Relaxed structures: Sc4SnSe3

In Sc4SnSe3, a fraction x of the Se atoms was replaced by S. Every composition used one cell of 16 atoms with 6 of these sites, and the atoms and the lattice relaxed.

Sc4SnSe2S (Imma), relaxed in PBEsol:
{"group": "Imma", "cell": {"a": 7.646, "b": 10.926, "c": 7.763}, "sites": [["S", "4a", 0, 0, 0], ["Sc", "4e", 0, 0.25, 0.5116], ["Sc", "4e", 0, 0.25, 0.9893], ["Sc", "8g", 0.25, 0.0043, 0.75], ["Se", "4b", 0, 0, 0.5], ["Se", "4d", 0.25, 0.25, 0.75], ["Sn", "4c", 0.25, 0.25, 0.25]]}

Sc4SnSe2S (Imma), relaxed in HSE06:
{"group": "Imma", "cell": {"a": 7.737, "b": 11.034, "c": 7.826}, "sites": [["S", "4a", 0, 0, 0], ["Sc", "4e", 0, 0.25, 0.5088], ["Sc", "4e", 0, 0.25, 0.9923], ["Sc", "8g", 0.25, 0.0028, 0.75], ["Se", "4b", 0, 0, 0.5], ["Se", "4d", 0.25, 0.25, 0.75], ["Sn", "4c", 0.25, 0.25, 0.25]]}

Sc4SnSe2S (Imma), relaxed in HISS:
{"group": "Imma", "cell": {"a": 7.743, "b": 11.026, "c": 7.813}, "sites": [["S", "4a", 0, 0, 0], ["Sc", "4e", 0, 0.25, 0.5074], ["Sc", "4e", 0, 0.25, 0.9937], ["Sc", "8g", 0.25, 0.0021, 0.75], ["Se", "4b", 0, 0, 0.5], ["Se", "4d", 0.25, 0.25, 0.75], ["Sn", "4c", 0.25, 0.25, 0.25]]}

Sc8Sn2Se3S3 (C2/m), relaxed in PBEsol:
{"group": "C2/m", "cell": {"a": 10.817, "b": 10.864, "c": 7.547, "beta": 134.24}, "sites": [["S", "2c", 0, 0, 0.5], ["S", "4e", 0.25, 0.25, 0], ["Sc", "4g", 0, 0.2453, 0], ["Sc", "4h", 0, 0.24, 0.5], ["Sc", "4i", 0.2313, 0, 0.4869], ["Sc", "4i", 0.2326, 0, 0.9776], ["Se", "2a", 0, 0, 0], ["Se", "4f", 0.25, 0.25, 0.5], ["Sn", "2b", 0, 0.5, 0], ["Sn", "2d", 0, 0.5, 0.5]]}

Sc8Sn2Se3S3 (C2/m), relaxed in HSE06:
{"group": "C2/m", "cell": {"a": 10.929, "b": 10.965, "c": 7.671, "beta": 134.57}, "sites": [["S", "2c", 0, 0, 0.5], ["S", "4e", 0.25, 0.25, 0], ["Sc", "4g", 0, 0.2468, 0], ["Sc", "4h", 0, 0.2424, 0.5], ["Sc", "4i", 0.2352, 0, 0.4901], ["Sc", "4i", 0.2368, 0, 0.9825], ["Se", "2a", 0, 0, 0], ["Se", "4f", 0.25, 0.25, 0.5], ["Sn", "2b", 0, 0.5, 0], ["Sn", "2d", 0, 0.5, 0.5]]}

Sc8Sn2Se3S3 (C2/m), relaxed in HISS:
{"group": "C2/m", "cell": {"a": 10.922, "b": 10.958, "c": 7.674, "beta": 134.62}, "sites": [["S", "2c", 0, 0, 0.5], ["S", "4e", 0.25, 0.25, 0], ["Sc", "4g", 0, 0.2473, 0], ["Sc", "4h", 0, 0.2432, 0.5], ["Sc", "4i", 0.2366, 0, 0.4914], ["Sc", "4i", 0.2383, 0, 0.9842], ["Se", "2a", 0, 0, 0], ["Se", "4f", 0.25, 0.25, 0.5], ["Sn", "2b", 0, 0.5, 0], ["Sn", "2d", 0, 0.5, 0.5]]}

Sc8Sn2SeS5 (Immm), relaxed in PBEsol:
{"group": "Immm", "cell": {"a": 7.466, "b": 7.667, "c": 10.757}, "sites": [["S", "2a", 0, 0, 0], ["S", "8k", 0.25, 0.25, 0.25], ["Sc", "4i", 0, 0, 0.2402], ["Sc", "4j", 0, 0.5, 0.2547], ["Sc", "8n", 0.2448, 0.2319, 0], ["Se", "2b", 0, 0.5, 0.5], ["Sn", "2c", 0, 0, 0.5], ["Sn", "2d", 0, 0.5, 0]]}

Sc8Sn2SeS5 (Immm), relaxed in HSE06:
{"group": "Immm", "cell": {"a": 7.59, "b": 7.703, "c": 10.856}, "sites": [["S", "2a", 0, 0, 0], ["S", "8k", 0.25, 0.25, 0.25], ["Sc", "4i", 0, 0, 0.2424], ["Sc", "4j", 0, 0.5, 0.2534], ["Sc", "8n", 0.2454, 0.2356, 0], ["Se", "2b", 0, 0.5, 0.5], ["Sn", "2c", 0, 0, 0.5], ["Sn", "2d", 0, 0.5, 0]]}

Sc8Sn2SeS5 (Immm), relaxed in HISS:
{"group": "Immm", "cell": {"a": 7.592, "b": 7.692, "c": 10.849}, "sites": [["S", "2a", 0, 0, 0], ["S", "8k", 0.25, 0.25, 0.25], ["Sc", "4i", 0, 0, 0.2431], ["Sc", "4j", 0, 0.5, 0.2529], ["Sc", "8n", 0.2456, 0.2369, 0], ["Se", "2b", 0, 0.5, 0.5], ["Sn", "2c", 0, 0, 0.5], ["Sn", "2d", 0, 0.5, 0]]}

Sc4SnS3 (Cmmm), relaxed in r2SCAN:
{"group": "Cmmm", "cell": {"a": 7.708, "b": 10.825, "c": 3.757}, "sites": [["S", "2d", 0, 0, 0.5], ["S", "4e", 0.25, 0.25, 0], ["Sc", "4g", 0.2298, 0, 0], ["Sc", "4j", 0, 0.242, 0.5], ["Sn", "2c", 0, 0.5, 0.5]]}

Sc4SnS3 (Cmmm), relaxed in PBEsol:
{"group": "Cmmm", "cell": {"a": 7.692, "b": 10.696, "c": 3.661}, "sites": [["S", "2d", 0, 0, 0.5], ["S", "4e", 0.25, 0.25, 0], ["Sc", "4g", 0.2242, 0, 0], ["Sc", "4j", 0, 0.2395, 0.5], ["Sn", "2c", 0, 0.5, 0.5]]}

Sc4SnS3 (Cmmm), relaxed in HSE06:
{"group": "Cmmm", "cell": {"a": 7.682, "b": 10.79, "c": 3.746}, "sites": [["S", "2d", 0, 0, 0.5], ["S", "4e", 0.25, 0.25, 0], ["Sc", "4g", 0.2292, 0, 0], ["Sc", "4j", 0, 0.2418, 0.5], ["Sn", "2c", 0, 0.5, 0.5]]}

Sc4SnS3 (Cmmm), relaxed in HISS:
{"group": "Cmmm", "cell": {"a": 7.658, "b": 10.778, "c": 3.757}, "sites": [["S", "2d", 0, 0, 0.5], ["S", "4e", 0.25, 0.25, 0], ["Sc", "4g", 0.2313, 0, 0], ["Sc", "4j", 0, 0.2425, 0.5], ["Sn", "2c", 0, 0.5, 0.5]]}
